Relaxed structures: Au3Cu

The outermost plane of Au on both faces of a (0001) film of Au3Cu was replaced by Zn, Pd or Ag. The film has 20 atoms in its cell. They relaxed, at the in-plane lattice that an earlier step gave it.

A (0001) film of Au3Cu, about 12 Å thick ({0001} on the underlying hexagonal axes), relaxed in PBEsol:
20
Lattice="5.574 0 0 -2.787 4.8272 0 0 0 22.3346" pbc="T T F"
Au 1.407 0.812 6.454
Au 4.167 0.812 6.454
Au 2.787 3.203 6.454
Cu 0 3.218 6.626
Au 0 1.629 8.843
Cu 2.787 1.609 8.807
Au -1.376 4.013 8.843
Au 1.376 4.013 8.843
Au 1.415 0.817 11.167
Au 4.159 0.817 11.167
Cu 0 3.218 11.167
Au 2.787 3.193 11.167
Au 0 1.629 13.492
Cu 2.787 1.609 13.527
Au -1.376 4.013 13.492
Au 1.376 4.013 13.492
Cu 0 3.218 15.709
Au 1.407 0.812 15.88
Au 4.167 0.812 15.88
Au 2.787 3.203 15.88

A (0001) film of Au3Cu, about 12 Å thick ({0001} on the underlying hexagonal axes), relaxed in r2SCAN:
20
Lattice="5.574 0 0 -2.787 4.8272 0 0 0 22.3346" pbc="T T F"
Au 1.405 0.811 6.341
Au 4.169 0.811 6.341
Au 2.787 3.205 6.341
Cu 0 3.218 6.544
Au 0 1.628 8.794
Cu 2.787 1.609 8.755
Au -1.377 4.013 8.794
Au 1.377 4.013 8.794
Au 1.414 0.816 11.167
Au 4.16 0.816 11.167
Cu 0 3.218 11.167
Au 2.787 3.194 11.167
Au 0 1.628 13.541
Au -1.377 4.013 13.541
Au 1.377 4.013 13.541
Cu 2.787 1.609 13.579
Cu 0 3.218 15.79
Au 1.405 0.811 15.994
Au 4.169 0.811 15.994
Au 2.787 3.205 15.994

A (0001) film of Au3Cu, about 12 Å thick ({0001} on the underlying hexagonal axes), with Zn for the outermost Au, relaxed in PBEsol:
20
Lattice="5.574 0 0 -2.787 4.8272 0 0 0 22.4267" pbc="T T F"
Zn 1.444 0.833 6.644
Zn 4.13 0.833 6.644
Zn 2.787 3.16 6.644
Cu 0 3.218 6.703
Au 0 1.618 8.833
Au -1.386 4.018 8.833
Au 1.386 4.018 8.833
Cu 2.787 1.609 8.966
Au 1.404 0.811 11.213
Au 4.17 0.811 11.213
Cu 0 3.218 11.213
Au 2.787 3.206 11.213
Cu 2.787 1.609 13.46
Au 0 1.618 13.593
Au -1.386 4.018 13.593
Au 1.386 4.018 13.593
Cu 0 3.218 15.724
Zn 1.444 0.833 15.783
Zn 4.13 0.833 15.783
Zn 2.787 3.16 15.783

A (0001) film of Au3Cu, about 12 Å thick ({0001} on the underlying hexagonal axes), with Zn for the outermost Au, relaxed in r2SCAN:
20
Lattice="5.574 0 0 -2.787 4.8272 0 0 0 22.4267" pbc="T T F"
Zn 1.436 0.829 6.544
Zn 4.138 0.829 6.544
Zn 2.787 3.17 6.544
Cu 0 3.218 6.62
Au 0 1.617 8.777
Au -1.387 4.019 8.777
Au 1.387 4.019 8.777
Cu 2.787 1.609 8.925
Au 1.404 0.811 11.213
Au 4.17 0.811 11.213
Cu 0 3.218 11.213
Au 2.787 3.206 11.213
Cu 2.787 1.609 13.502
Au 0 1.617 13.65
Au -1.387 4.019 13.65
Au 1.387 4.019 13.65
Cu 0 3.218 15.807
Zn 1.436 0.829 15.883
Zn 4.138 0.829 15.883
Zn 2.787 3.17 15.883

A (0001) film of Au3Cu, about 12 Å thick ({0001} on the underlying hexagonal axes), with Pd for the outermost Au, relaxed in PBEsol:
20
Lattice="5.574 0 0 -2.787 4.8272 0 0 0 22.4267" pbc="T T F"
Pd 1.412 0.815 6.671
Pd 4.162 0.815 6.671
Cu 0 3.218 6.73
Pd 2.787 3.196 6.671
Cu 2.787 1.609 8.837
Au 0 1.624 8.894
Au -1.381 4.015 8.894
Au 1.38 4.015 8.894
Au 1.415 0.817 11.213
Au 4.159 0.817 11.213
Cu 0 3.218 11.213
Au 2.787 3.193 11.213
Au 0 1.624 13.532
Au -1.381 4.015 13.532
Au 1.38 4.015 13.532
Cu 2.787 1.609 13.589
Cu 0 3.218 15.697
Pd 1.412 0.815 15.755
Pd 4.162 0.815 15.755
Pd 2.787 3.196 15.755

A (0001) film of Au3Cu, about 12 Å thick ({0001} on the underlying hexagonal axes), with Pd for the outermost Au, relaxed in r2SCAN:
20
Lattice="5.574 0 0 -2.787 4.8272 0 0 0 22.4267" pbc="T T F"
Pd 1.411 0.814 6.585
Pd 4.163 0.814 6.585
Pd 2.787 3.198 6.585
Cu 0 3.218 6.657
Au 0 1.623 8.843
Cu 2.787 1.609 8.77
Au -1.381 4.016 8.843
Au 1.381 4.016 8.843
Au 1.414 0.816 11.213
Au 4.16 0.816 11.213
Cu 0 3.218 11.213
Au 2.787 3.195 11.213
Au 0 1.623 13.584
Au -1.381 4.016 13.584
Au 1.381 4.016 13.584
Cu 2.787 1.609 13.656
Pd 1.411 0.814 15.841
Pd 4.163 0.814 15.841
Cu 0 3.218 15.769
Pd 2.787 3.198 15.841

A (0001) film of Au3Cu, about 12 Å thick ({0001} on the underlying hexagonal axes), with Ag for the outermost Au, relaxed in PBEsol:
20
Lattice="5.574 0 0 -2.787 4.8272 0 0 0 22.4267" pbc="T T F"
Ag 1.408 0.813 6.511
Ag 4.166 0.813 6.511
Ag 2.787 3.201 6.511
Cu 0 3.218 6.712
Au 0 1.623 8.861
Cu 2.787 1.609 8.904
Au -1.381 4.016 8.861
Au 1.381 4.016 8.861
Au 1.411 0.815 11.213
Au 4.163 0.815 11.213
Cu 0 3.218 11.213
Au 2.787 3.198 11.213
Cu 2.787 1.609 13.522
Au 0 1.623 13.566
Au -1.381 4.016 13.566
Au 1.381 4.016 13.566
Cu 0 3.218 15.715
Ag 1.408 0.813 15.915
Ag 4.166 0.813 15.915
Ag 2.787 3.201 15.915

A (0001) film of Au3Cu, about 12 Å thick ({0001} on the underlying hexagonal axes), with Ag for the outermost Au, relaxed in r2SCAN:
20
Lattice="5.574 0 0 -2.787 4.8272 0 0 0 22.4267" pbc="T T F"
Ag 1.408 0.813 6.386
Ag 4.166 0.813 6.386
Ag 2.787 3.202 6.386
Cu 0 3.218 6.632
Au 0 1.621 8.8
Au -1.383 4.017 8.8
Au 1.383 4.017 8.8
Cu 2.787 1.609 8.887
Au 1.409 0.813 11.213
Au 4.165 0.813 11.213
Cu 0 3.218 11.213
Au 2.787 3.201 11.213
Cu 2.787 1.609 13.54
Au 0 1.621 13.627
Au -1.383 4.017 13.627
Au 1.383 4.017 13.627
Cu 0 3.218 15.795
Ag 1.408 0.813 16.04
Ag 4.166 0.813 16.04
Ag 2.787 3.202 16.04
